Relaxed structures: Ca3SiO

In Ca3SiO, a fraction x of the Ca atoms was replaced by Ba. Every composition used one cell of 10 atoms with 6 of these sites, and the atoms and the lattice relaxed.

BaCa5Si2O2 (Imm2), relaxed in PBEsol (VASP):
{"group": "Imm2", "cell": {"a": 6.705, "b": 9.773, "c": 6.71}, "sites": [["Ba", "2a", 0, 0, 0.054], ["Ca", "2b", 0, 0.5, 0.9527], ["Ca", "8e", 0.248, 0.2214, 0.7461], ["O", "4d", 0, 0.2643, 0.9975], ["Si", "2a", 0, 0, 0.5233], ["Si", "2b", 0, 0.5, 0.4907]]}

Ba2CaSiO (C2/m), relaxed in PBEsol (VASP) (doubtful: two programs disagree under PBEsol):
{"group": "C2/m", "cell": {"a": 9.518, "b": 10.495, "c": 7.134, "beta": 131.61}, "sites": [["Ba", "4h", 0, 0.2282, 0.5], ["Ba", "4i", 0.2272, 0, 0.0508], ["Ca", "4g", 0, 0.3085, 0], ["O", "4e", 0.25, 0.25, 0], ["Si", "4i", 0.2195, 0.5, 0.4413]]}

Ba5CaSi2O2 (Imm2), unstable to distortion according to a learned potential, relaxed in PBEsol (VASP):
{"group": "Imm2", "cell": {"a": 7.418, "b": 10.054, "c": 7.482}, "sites": [["Ba", "2a", 0, 0, 0.0787], ["Ba", "8e", 0.2479, 0.2147, 0.7458], ["Ca", "2b", 0, 0.5, 0.9245], ["O", "4d", 0, 0.2702, 0.9975], ["Si", "2a", 0, 0, 0.5017], ["Si", "2b", 0, 0.5, 0.5168]]}
